Orthorhombic Na2TlBr3 from first principles

This crystal was derived from K2TlBr3 (Immm) by replacing K by Na.

We optimised the atoms and lattice with plane-wave PBEsol in VASP, keeping the symmetry. We then ran the hybrid HSE06 (VASP) on the result. For comparison we relaxed it with the machine-learned potential PET-OMat-S.

Computing times, on virtual CPUs of a shared AMD EPYC server
Method | k-points | One run
PBEsol (VASP) | 6×6×6 | 93 s on 1 CPU
r2SCAN (VASP) | 6×6×6 | 2.7 min on 1 CPU
mBEEF (VASP) | 6×6×6 | 2.6 min on 1 CPU
RS-DDH (VASP) | 3×3×3 | 1.8 min on 4 CPUs
HSE06 (VASP) | 3×3×3 | 91 s on 4 CPUs
HSE06+BSE (VASP) | 5×5×5 | 11 min on 16 CPUs
PET-OMat-S | n/a | under 1 s on 1 CPU
One run is the wall time to compute the 6-atom cell from scratch, at fixed geometry with those k-points, plus any analysis of its bands, orbitals and charges, which differs between methods. One run of RS-DDH (VASP) leaves out the run for its permittivity. The time of a method with +BSE in its name includes its semilocal bands and screening, but not the run whose gap it borrows.

Spin-orbit coupling is left out of the properties listed below, though the crystal holds Tl. The formation energy's elemental references include the Br2 molecule.

The crystal is orthorhombic (Immm). Its primitive cell in JSON:
{"lattice_angstrom": [[-4.2882, 0.0, 0.0], [0.0, 6.2806, 0.0], [2.1441, -3.1403, -6.5791]], "species": ["Na", "Na", "Br", "Br", "Br", "Tl"], "fractional": [[0.6646, 0.6646, 0.3292], [0.3354, 0.3354, 0.6708], [0.0, 0.5, 0.0], [0.3156, 0.8156, 0.6313], [0.6844, 0.1844, 0.3687], [0.0, 0.0, 0.0]]}

Property | PBEsol | HSE06 | PET-OMat-S
Band gap (eV) | 3.00 | 3.88 | n/a
Formation energy (eV/atom) | −1.393 | n/a | −1.435
Volume per atom (Å³) | 29.53 | n/a | 31.73
Mean static permittivity | 12.0 | n/a | n/a
Bulk modulus (GPa) | 21 | n/a | 17

In PBEsol the gap is indirect; the valence edge is mainly Br p and Tl s; the conduction edge is mainly Tl p and Br p. Excitons were added by the Bethe-Salpeter equation (HSE06+BSE, in VASP), on PBEsol bands moved rigidly to the gap of HSE06. The equation's k-mesh and limited bands can put its refractive index 5% off, or 10% near the absorption edge. HSE06's gap is often 1 to 3 eV too narrow in a wide-gap crystal, and about 1 eV in a thin film, which puts the excitons too low by as much, and an index up to 15% too high. In HSE06+BSE, the mean refractive index at 589 nm is 2.28.

At 0 K, PBEsol finds no imaginary vibration at the zone centre.